Relaxed structures: VIr5

In VIr5, every Ir atom was replaced by Cu or Ru. Each began in the structure of VIr5, and the atoms and the lattice relaxed within its symmetry.

VCu5 (Cmmm), spin-polarized, relaxed in PBEsol (GPAW):
{"group": "Cmmm", "cell": {"a": 3.708, "b": 10.745, "c": 3.607}, "sites": [["Cu", "2c", 0, 0.5, 0.5], ["Cu", "4i", 0, 0.3325, 0], ["Cu", "4j", 0, 0.1691, 0.5], ["V", "2a", 0, 0, 0]]}

VRu5 (Cmmm), relaxed in r2SCAN (VASP):
{"group": "Cmmm", "cell": {"a": 3.772, "b": 11.485, "c": 3.761}, "sites": [["Ru", "2c", 0, 0.5, 0.5], ["Ru", "4i", 0, 0.3304, 0], ["Ru", "4j", 0, 0.1672, 0.5], ["V", "2a", 0, 0, 0]]}

VCu5 (Cmmm), held on the lattice of VIr5, spin-polarized, relaxed in PBEsol (GPAW):
{"group": "Cmmm", "cell": {"a": 3.806, "b": 11.394, "c": 3.815}, "sites": [["Cu", "2c", 0, 0.5, 0.5], ["Cu", "4i", 0, 0.3319, 0], ["Cu", "4j", 0, 0.1683, 0.5], ["V", "2a", 0, 0, 0]]}

VCu5 (Cmmm), held on the lattice of VIr5, spin-polarized, relaxed in r2SCAN (VASP):
{"group": "Cmmm", "cell": {"a": 3.827, "b": 11.453, "c": 3.842}, "sites": [["Cu", "2c", 0, 0.5, 0.5], ["Cu", "4i", 0, 0.3302, 0], ["Cu", "4j", 0, 0.17, 0.5], ["V", "2a", 0, 0, 0]]}
